Crystal record: CoPdSi4 (I41/amd)

CoPdSi4 was derived from CoNiSi4 (I41/amd; itself made from NiSi2 by substitution) by replacing Ni by Pd.

VASP relaxed the cell in PBEsol, with PBE PAW potentials (Si, Co, Pd), a 450 eV cutoff, Gaussian smearing of 0.1 eV. A copy was also relaxed with the machine-learned potential MACE-MPA-0.

Computing times, on virtual CPUs of a shared server
Method | k-points | One run
PBEsol (VASP) | 8×8×8 | 2.4 min on 4 CPUs
MACE-MPA-0 | n/a | under 1 s on 1 CPU
One run is the wall time to compute the 12-atom cell from scratch, at fixed geometry with those k-points, plus any analysis of its bands, orbitals and charges, which differs between methods.

The density of states is a broadened average over interpolated bands, and can be 20% or more from the value at the Fermi level itself. The properties listed below are for a state with no moment on Co.

The crystal is tetragonal (I41/amd). Its primitive cell in fractional coordinates:
a, b, c = 6.646, 6.646, 6.646 Å; α, β, γ = 130.05°, 130.05°, 73.33°
Si 0.375 0.3985 0.5235
Si 0.1485 0.125 0.5235
Si 0.1485 0.625 0.0235
Si 0.875 0.3985 0.0235
Si 0.875 0.8515 0.4765
Si 0.6015 0.625 0.4765
Si 0.6015 0.125 0.9765
Si 0.375 0.8515 0.9765
Co 0.5 0.5 0
Co 0.25 0.75 0.5
Pd 0 0 0
Pd 0.75 0.25 0.5

At 0 K, MACE-MPA-0 finds no imaginary vibration at the zone centre.

Property | PBEsol | MACE-MPA-0
Formation energy (eV/atom) | −0.459 | −0.334
Volume per atom (Å³) | 13.99 | 14.42
Bulk modulus (GPa) | n/a | 156
Density of states within 0.4 eV of E_F (states/eV per atom) | 0.21 | n/a

It has no band gap in PBEsol.